Crystal record: NiCo3Ru (Cmcm)

NiCo3Ru was derived from NiCu4 (I4/mmm) by replacing Cu by Ru, then replacing 75% of the Ru by Co in an ordered pattern.

How was it computed?
Structure relaxed by PBEsol in the program VASP. Also run on that structure: r2SCAN (VASP). Relaxed separately: the machine-learned potential SevenNet-l3i5.

Computing times, on virtual CPUs of a shared Intel Xeon server
Method | k-points | One run
PBEsol (VASP) | 9×9×9 | not given
r2SCAN (VASP) | 9×9×9 | not given
SevenNet-l3i5 | n/a | 1.2 s on 1 CPU
PBEsol+DMFT (w2dynamics) | 10×10×10 | 23 min on 16 CPUs
One run is the wall time to compute the 10-atom cell from scratch, at fixed geometry with those k-points, plus any analysis of its bands, orbitals and charges, which differs between methods. DMFT's k-points and times are for primitive cells, which can have fewer atoms, and one run covers its bands and all the iterations of its loop.

The density of states is a broadened average over interpolated bands, and can be 20% or more from the value at the Fermi level itself. The spins were started parallel, and another order may lie lower.

What does the calculation predict?
Property | PBEsol | SevenNet-l3i5 | r2SCAN
Formation energy (eV/atom) | 0.099 | 0.056 | n/a
Spin moment per atom (μB) | 0.88 | n/a | 1.37
Volume per atom (Å³) | 10.92 | 11.44 | n/a
Bulk modulus (GPa) | n/a | 234 | n/a
Density of states within 0.4 eV of E_F (states/eV per atom) | 1.39 | n/a | 1.02

It has no band gap in PBEsol, and the states at the Fermi level are mainly Co d. Dynamical mean-field theory (PBEsol+DMFT in w2dynamics; U = 7.3 eV and J = 0.88 eV on Co d; U = 8.5 eV and J = 0.93 eV on Ni d; U = 4.7 eV and J = 0.62 eV on Ru d) describes the paramagnet at 600 K. Such results depend on U and J. The paramagnet is a Fermi liquid. It has a mass enhancement of 2.0 and unscreened d moments of up to 0.8 μB.

What is known of its stability?
At 0 K, SevenNet-l3i5 finds no imaginary vibration in a supercell of 80 atoms. In PBEsol it is unstable against its elements.

Where are the atoms?
data_NiCo3Ru
_symmetry_space_group_name_H-M 'Cmcm'
_symmetry_Int_Tables_number 63
_cell_length_a 3.51
_cell_length_b 17.619
_cell_length_c 3.53
_cell_angle_alpha 90
_cell_angle_beta 90
_cell_angle_gamma 90
loop_
_atom_site_label
_atom_site_fract_x
_atom_site_fract_y
_atom_site_fract_z
Ni1 0 0.7496 0.25
Ru1 0 0.0524 0.75
Co1 0 0.5525 0.25
Co2 0 0.1532 0.25
Co3 0 0.348 0.25